Relaxed structures: Ga5AlSb6

One point defect at a time was put into Ga5AlSb6: Al-on-Ga antisite (site 4 of 5); Ga-on-Sb antisite (site 2 of 6); Sb vacancy (site 6 of 6). The perfect cell has 24 atoms. Its lattice was held, and the atoms relaxed.

Ga5AlSb6 (Pm), relaxed in r2SCAN:
{"group": "Pm", "cell": {"a": 7.516, "b": 4.346, "c": 10.625, "beta": 90.05}, "sites": [["Al", "1a", 0.3338, 0, 0.6669], ["Ga", "1a", 0.6669, 0, 0.3334], ["Ga", "1a", 0.9995, 0, 0], ["Ga", "1b", 0.1664, 0.5, 0.3324], ["Ga", "1b", 0.5005, 0.5, 0.0008], ["Ga", "1b", 0.8333, 0.5, 0.6669], ["Sb", "1a", 0.3332, 0, 0.4155], ["Sb", "1a", 0.6668, 0, 0.0838], ["Sb", "1a", 0.999, 0, 0.7501], ["Sb", "1b", 0.1663, 0.5, 0.0827], ["Sb", "1b", 0.501, 0.5, 0.7507], ["Sb", "1b", 0.8333, 0.5, 0.4167]]}

A neutral Al-on-Ga antisite (site 4 of 5) in Ga5AlSb6 (Pm), 24-atom cell, relaxed in r2SCAN:
24
Lattice="-7.5161 4.3464 -0.0034 7.5161 4.3464 0.0034 -0.0048 -4.3464 -10.6251" pbc="T T T"
Ga 3.75 -2.172 -10.62
Ga 3.75 2.172 -10.62
Sb -1.255 -2.173 -9.746
Sb -5.016 0 -9.748
Sb 2.5 0 -9.734
Sb -1.255 2.173 -9.746
Ga -1.253 -2.173 -7.093
Al -5.014 0 -7.084
Ga 2.498 0 -7.08
Ga -1.253 2.173 -7.093
Sb -2.499 0 -6.209
Sb -6.27 2.179 -6.196
Sb 1.246 2.167 -6.193
Sb -2.507 4.346 -6.211
Al -2.507 0 -3.542
Ga -6.267 2.176 -3.538
Ga 1.249 2.17 -3.535
Al -2.51 4.346 -3.541
Sb -3.766 2.172 -2.654
Sb 3.75 2.175 -2.651
Sb 0.006 4.346 -2.655
Sb 0.004 0 -2.649
Ga -7.514 4.346 -0.003
Ga 0.004 4.346 0

A neutral Al-on-Ga antisite (site 4 of 5) in Ga5AlSb6 (Pm), 24-atom cell, relaxed in PBEsol:
24
Lattice="-7.4877 4.3323 -0.0049 7.4877 4.3323 0.0049 -0.0069 -4.3323 -10.5848" pbc="T T T"
Ga 3.734 -2.164 -10.578
Ga -7.493 0 -10.588
Ga 3.734 2.164 -10.578
Sb -1.251 -2.165 -9.711
Sb -4.999 0 -9.713
Sb 2.489 0 -9.696
Sb -1.251 2.165 -9.711
Ga -1.249 -2.167 -7.067
Ga 2.488 0 -7.053
Ga -1.249 2.167 -7.067
Al 2.491 4.332 -7.052
Sb -2.487 0 -6.188
Sb -6.248 2.174 -6.173
Sb 1.24 2.158 -6.168
Sb -2.498 4.332 -6.19
Al -2.498 0 -3.53
Ga -6.245 2.17 -3.526
Ga 1.242 2.162 -3.521
Al -2.501 4.332 -3.528
Sb 0.004 0 -2.637
Sb -3.754 2.164 -2.644
Sb 3.733 2.168 -2.639
Sb 0.007 4.332 -2.645
Ga 0.004 4.332 0

A neutral Ga-on-Sb antisite (site 2 of 6) in Ga5AlSb6 (Pm), 24-atom cell, relaxed in r2SCAN:
24
Lattice="-7.5161 4.3464 -0.0034 7.5161 4.3464 0.0034 -0.0048 -4.3464 -10.6251" pbc="T T T"
Ga -3.768 -2.169 -10.623
Ga -7.509 0 -10.626
Ga -3.768 2.169 -10.623
Sb -1.254 -2.171 -9.729
Sb -5.012 0 -9.701
Sb 2.498 0 -9.725
Sb -1.254 2.171 -9.729
Ga -1.325 -2.036 -7.069
Ga 2.499 0 -7.059
Ga -1.325 2.036 -7.069
Ga -4.858 0 -7.034
Sb -6.279 2.155 -6.22
Sb 1.237 2.192 -6.217
Sb -2.486 4.346 -6.235
Ga -2.506 0 -6.139
Al -2.52 0 -3.634
Ga -6.26 2.185 -3.559
Ga 1.256 2.162 -3.556
Al -2.518 4.346 -3.558
Sb -0.014 0 -2.662
Sb -3.763 2.164 -2.658
Sb 3.753 2.183 -2.654
Sb 0.009 4.346 -2.675
Ga 0.004 4.346 -0.02

A neutral Ga-on-Sb antisite (site 2 of 6) in Ga5AlSb6 (Pm), 24-atom cell, relaxed in PBEsol:
24
Lattice="-7.4877 4.3323 -0.0049 7.4877 4.3323 0.0049 -0.0069 -4.3323 -10.5848" pbc="T T T"
Ga -3.755 -2.161 -10.58
Ga -3.755 2.161 -10.58
Sb -1.25 -2.165 -9.689
Sb -4.997 0 -9.659
Sb 2.487 0 -9.683
Sb -1.25 2.165 -9.689
Ga -1.327 -2.025 -7.037
Ga -4.835 0 -7.002
Ga 2.49 0 -7.026
Ga -1.327 2.025 -7.037
Sb -6.26 2.143 -6.203
Sb 1.228 2.189 -6.198
Sb -2.47 4.332 -6.22
Ga -2.493 0 -6.126
Al -2.513 0 -3.628
Ga -6.238 2.179 -3.55
Ga 1.25 2.154 -3.546
Al -2.509 4.332 -3.549
Sb -0.017 0 -2.653
Sb 0.011 4.332 -2.666
Sb -3.75 2.155 -2.646
Sb 3.737 2.177 -2.641
Ga -7.477 4.332 -0.004
Ga 0.003 4.332 -0.02

A neutral Sb vacancy (site 6 of 6) in Ga5AlSb6 (Pm), 24-atom cell, relaxed in r2SCAN:
23
Lattice="-7.5161 4.3464 -0.0034 7.5161 4.3464 0.0034 -0.0048 -4.3464 -10.6251" pbc="T T T"
Ga -3.702 2.187 -10.509
Ga 3.814 2.16 -10.506
Ga -0.038 4.346 -10.541
Sb -1.151 -2.06 -9.816
Sb 2.449 0 -9.781
Sb -1.151 2.059 -9.816
Sb -5.013 0 -9.72
Ga -1.219 -2.126 -7.137
Ga 2.438 0 -7.053
Ga -1.219 2.126 -7.137
Ga 2.485 4.346 -7.064
Sb -2.494 4.346 -6.306
Sb -2.512 0 -6.208
Sb -6.285 2.147 -6.103
Sb 1.231 2.2 -6.1
Al -2.839 4.346 -3.672
Al -2.472 0 -3.543
Ga 1.213 2.233 -3.392
Ga 1.213 6.46 -3.392
Sb 0.01 0 -2.577
Sb -3.753 2.135 -2.572
Sb 3.763 2.211 -2.569
Ga 0.122 4.346 -0.591

A neutral Sb vacancy (site 6 of 6) in Ga5AlSb6 (Pm), 24-atom cell, relaxed in PBEsol:
23
Lattice="-7.4877 4.3323 -0.0049 7.4877 4.3323 0.0049 -0.0069 -4.3323 -10.5848" pbc="T T T"
Ga -3.629 -2.154 -10.483
Ga 7.43 0 -10.543
Ga -3.629 2.154 -10.483
Sb -1.064 -1.979 -9.828
Sb -1.064 1.979 -9.828
Sb -5.002 0 -9.679
Sb 2.492 0 -9.738
Ga -1.18 -2.093 -7.137
Ga -1.18 2.093 -7.137
Ga 2.354 0 -6.993
Ga 2.441 4.332 -7.028
Sb -2.502 4.332 -6.386
Sb -2.516 0 -6.182
Sb -6.282 2.11 -5.958
Sb 1.206 2.223 -5.953
Al -2.99 4.332 -3.755
Al -2.417 0 -3.506
Ga 1.063 2.453 -3.166
Ga 1.063 6.212 -3.166
Sb 0.078 0 -2.601
Sb -3.776 2.106 -2.576
Sb 3.711 2.227 -2.572
Ga 0.315 4.332 -0.855
